Crystal record: SrCa8Bi6 (R-3)

The starting structure is a calculated one from the Open Quantum Materials Database.

PBEsol: plane-wave DFT (our DFT code), gave the structure
HSE06: hybrid DFT (our DFT code), at the PBEsol geometry
HISS+SOC: hybrid DFT (our DFT code), at the PBEsol geometry

Computing times, on virtual CPUs of a shared Intel Xeon server
Method | k-points | One run
PBEsol (our DFT code) | 4×4×4 | 99 s on 2 CPUs
r2SCAN (VASP) | 4×4×4 | not given
HSE06 (our DFT code) | 2×2×2 | 2 min on 2 CPUs
HISS+SOC (our DFT code) | 2×2×2 | 4.5 min on 6 CPUs
One run is the wall time to compute the 15-atom cell from scratch, at fixed geometry with those k-points, plus any analysis of its bands, orbitals and charges, which differs between methods. Semilocal runs correct the energies, forces and stresses of HSE06 (our DFT code) and HISS+SOC (our DFT code) for a coarse k-mesh, and a single run's time leaves them out.

HISS is a doubly range-separated hybrid on PBE, with exact exchange only at middle range. The HSE06 k-mesh is coarse, which can put its gap about 0.05 eV off.

The crystal is trigonal (R-3). Its primitive cell in extended XYZ format, in Å:
15
Lattice="4.5773 2.6427 7.1664 -4.5773 2.6427 7.1664 0 -5.2855 7.1664" pbc="T T T"
Ca 0 0 14.337
Ca 0 0 7.162
Ca -1.533 -2.637 11.976
Ca 1.533 2.637 9.524
Ca -1.517 2.647 11.976
Ca 1.517 -2.647 9.524
Ca 3.051 -0.009 11.976
Ca -3.051 0.009 9.524
Sr 0 0 0
Bi -1.488 2.647 8.717
Bi 1.488 -2.647 12.782
Bi 3.036 -0.035 8.717
Bi -3.036 0.035 12.782
Bi -1.548 -2.612 8.717
Bi 1.548 2.612 12.782

Property | PBEsol | HSE06 | HISS+SOC
Band gap (eV) | 0.44 | 0.92 | 0.87
Formation energy (eV/atom) | −0.881 | n/a | n/a
Volume per atom (Å³) | 34.68 | n/a | n/a
Bulk modulus (GPa) | 24 | n/a | n/a
Harmonic-mean electron mass (m_e) | 0.090 | 0.115 | 0.113
Harmonic-mean hole mass (m_e) | 0.14 | 0.20 | 0.18

In PBEsol the gap is direct; the valence edge is mainly Bi p; the conduction edge is mainly Ca s and Bi s.

At 0 K, PBEsol finds no imaginary vibration at the zone centre.